Relaxed structures: HfNb2WN4

Biaxial strain was applied to HfNb2WN4 in the (001) plane. Positive strain is tensile. Indices refer to the conventional cell of the ordered crystal (Pmm2). The atoms and the rest of the lattice relaxed, so that the only stress is the imposed one.

HfNb2WN4 (Pmm2), +0.5% biaxial strain in the (001) plane, relaxed in PBEsol (VASP):
{"group": "Pmm2", "cell": {"a": 2.972, "b": 5.588, "c": 5.091}, "sites": [["Hf", "1a", 0, 0, 0.8336], ["N", "2g", 0, 0.259, 0.4929], ["N", "2h", 0.5, 0.2632, 0.0062], ["Nb", "1c", 0.5, 0, 0.3379], ["Nb", "1d", 0.5, 0.5, 0.6651], ["W", "1b", 0, 0.5, 0.1652]]}

HfNb2WN4 (Pmm2), +1% biaxial strain in the (001) plane, relaxed in PBEsol (VASP):
{"group": "Pmm2", "cell": {"a": 2.986, "b": 5.616, "c": 5.076}, "sites": [["Hf", "1a", 0, 0, 0.8338], ["N", "2g", 0, 0.2594, 0.4929], ["N", "2h", 0.5, 0.2637, 0.0063], ["Nb", "1c", 0.5, 0, 0.3379], ["Nb", "1d", 0.5, 0.5, 0.665], ["W", "1b", 0, 0.5, 0.165]]}

HfNb2WN4 (Pmm2), +1.5% biaxial strain in the (001) plane, relaxed in PBEsol (VASP):
{"group": "Pmm2", "cell": {"a": 3.001, "b": 5.644, "c": 5.061}, "sites": [["Hf", "1a", 0, 0, 0.8338], ["N", "2g", 0, 0.2597, 0.4929], ["N", "2h", 0.5, 0.2642, 0.0064], ["Nb", "1c", 0.5, 0, 0.3378], ["Nb", "1d", 0.5, 0.5, 0.665], ["W", "1b", 0, 0.5, 0.1649]]}

HfNb2WN4 (Pmm2), +1.5% biaxial strain in the (001) plane, other dimensions held, relaxed in PBEsol (VASP):
{"group": "Pmm2", "cell": {"a": 3.001, "b": 5.644, "c": 5.108}, "sites": [["Hf", "1a", 0, 0, 0.8336], ["N", "2g", 0, 0.2597, 0.4927], ["N", "2h", 0.5, 0.2641, 0.0064], ["Nb", "1c", 0.5, 0, 0.3379], ["Nb", "1d", 0.5, 0.5, 0.6651], ["W", "1b", 0, 0.5, 0.1651]]}
